Li2UTe3 (C2/m)

This crystal was derived from Li2US3 (C2/m) by replacing S by Te.

We optimised the atoms and lattice with plane-wave PBEsol in our DFT code, keeping the symmetry. We then ran PBEsol+U+SOC (VASP; U = 4 eV on U f) on the result. For comparison we relaxed it with the machine-learned potential SevenNet-0.

Computing times, on virtual CPUs of a shared AMD EPYC server
Method | k-points | One run
PBEsol (our DFT code) | 5×5×4 | 2.5 min on 2 CPUs
PBEsol+U+SOC (VASP) | 5×5×4 | not given
r2SCAN (VASP) | 5×5×4 | not given
HSE12 (our DFT code) | 3×3×2 | 12 min on 8 CPUs
HSE06 (our DFT code) | 5×5×4 | 29 min on 16 CPUs
SevenNet-0 | n/a | under 1 s on 1 CPU
One run is the wall time to compute the 12-atom cell from scratch, at fixed geometry with those k-points, plus any analysis of its bands, orbitals and charges, which differs between methods.

In compounds of U, Np and Pu the orbital moment opposes the spin and is usually the larger, so a spin moment doesn't compare with a measured moment. Spin-orbit coupling is strong in a 5f shell, and a method leaves it out unless its name or settings say otherwise. PBEsol: Without a Hubbard U, the 5f levels lie too near the Fermi level, and PBEsol's volumes for magnetic 5f compounds are typically 4 to 5% below the measured ones. PBEsol+U+SOC: A partly filled 5f shell can settle in one of several states, which need not be the lowest, nor the same in every cell. The spins were started parallel, and another order may lie lower.

Property | PBEsol | PBEsol+U+SOC | SevenNet-0
Formation energy (eV/atom) | −0.741 | n/a | −0.865
Spin moment per atom (μB) | 0.33 | 0.27 | n/a
Volume per atom (Å³) | 26.67 | n/a | 27.78
Bulk modulus (GPa) | n/a | n/a | 28

It has no band gap in PBEsol.

At 0 K, SevenNet-0 finds no imaginary vibration at the zone centre.

data_Li2UTe3
_symmetry_space_group_name_H-M 'C2/m'
_symmetry_Int_Tables_number 12
_cell_length_a 7.35
_cell_length_b 12.729
_cell_length_c 7.265
_cell_angle_alpha 90
_cell_angle_beta 109.69
_cell_angle_gamma 90
loop_
_atom_site_label
_atom_site_fract_x
_atom_site_fract_y
_atom_site_fract_z
Li1 0 0 0
Li2 0 0.5 0.5
Li3 0 0.1707 0.5
Te1 0.2482 0 0.7434
Te2 0.2502 0.1664 0.253
U1 0 0.3339 0